Relaxed structures: InSbGeTe4

Sheets with different numbers of (0001) layers were taken from layered InSbGeTe4, stacked as in the bulk. Indices refer to the conventional cell of the ordered crystal (R3m). Each sheet stands free in vacuum, and its atoms and in-plane lattice relaxed.

InSbGeTe4 (R3m), relaxed in LDA (CP2K):
{"group": "R3m", "cell": {"a": 4.224, "c": 39.247}, "sites": [["Ge", "3a", 0, 0, 0.0006], ["In", "3a", 0, 0, 0.4253], ["Sb", "3a", 0, 0, 0.5745], ["Te", "3a", 0, 0, 0.1312], ["Te", "3a", 0, 0, 0.2933], ["Te", "3a", 0, 0, 0.7106], ["Te", "3a", 0, 0, 0.8644]]}

A sheet of InSbGeTe4 (R3m), 1 layer, relaxed in LDA (CP2K):
7
Lattice="4.2006 0 0 -2.1003 3.6378 0 0 0 23.6172" pbc="T T F"
Te 0 0 6.582
In 0 2.425 8.06
Te 2.1 1.213 10.028
Ge 0 0 11.69
Te 0 2.425 13.344
Sb 2.1 1.213 15.344
Te 0 0 17.051

A sheet of InSbGeTe4 (R3m), 2 layers, relaxed in LDA (CP2K):
14
Lattice="4.2138 0 0 -2.1069 3.6492 0 0 0 36.9858" pbc="T T F"
Te 0 0 6.682
In 0 2.433 8.153
Te 2.107 1.216 10.118
Ge 0 0 11.778
Te 0 2.433 13.419
Sb 2.107 1.216 15.423
Te 0 0 17.144
Te 0 2.433 19.86
In 2.107 1.216 21.365
Te 0 0 23.313
Ge 0 2.433 24.977
Te 2.107 1.216 26.62
Sb 0 0 28.614
Te 0 2.433 30.314
